Trigonal LiMn4O8 from first principles

The starting structure is Materials Project mp-769702.

The geometry is from PBEsol (Quantum ESPRESSO, 40 Ry cutoff) under symmetry constraints. Values from the machine-learned potential PET-OMat-S follow a separate relaxation.

Computing times, on virtual CPUs of a shared server
Method | k-points | One run
PBEsol (Quantum ESPRESSO) | 6×6×6 | 2.4 min on 8 CPUs
PET-OMat-S | n/a | under 1 s on 1 CPU
One run is the wall time to compute the 13-atom cell from scratch, at fixed geometry with those k-points, plus any analysis of its bands, orbitals and charges, which differs between methods.

A machine-learned potential finds that this structure, once disturbed, distorts and gains at least 14 meV per atom. The density of states is a broadened average over interpolated bands, and can be 20% or more from the value at the Fermi level itself. The orbitals' densities at the program's own Fermi level add up to more than the PBEsol density of states. Two such values in three are over 10% too low, and some by half. PBEsol often misses the gap of magnetic compounds like this one. The formation energy's elemental references include antiferromagnetic fcc Mn. Bulk LiMn4O8 was computed with parallel spins. At its relaxed geometry under PBEsol, one antiparallel start ends within 15 meV per magnetic atom, so the true order is left open.

{"space_group": "R-3m (No. 166, hexagonal axes)", "abc_angstrom": [5.637, 5.637, 15.007], "angles": [90, 90, 120], "sites": [["Li", "3b", 0, 0, 0.5], ["O", "18h", 0.1687, 0.3374, 0.0666], ["O", "6c", 0, 0, 0.269], ["Mn", "9e", 0, 0.5, 0], ["Mn", "3a", 0, 0, 0]]}

At 0 K, PET-OMat-S finds it unstable, with imaginary vibration at the zone centre (down to 488i cm⁻¹).

Formation energy (eV/atom): PBEsol gives −1.801
Spin moment per atom (μB): PBEsol gives 0.85
Volume per atom (Å³): PBEsol gives 10.59, PET-OMat-S gives 11.53
Density of states within 0.4 eV of E_F (states/eV per atom): PBEsol gives 0.31

It has no band gap in PBEsol, and the states at the Fermi level are mainly Mn d.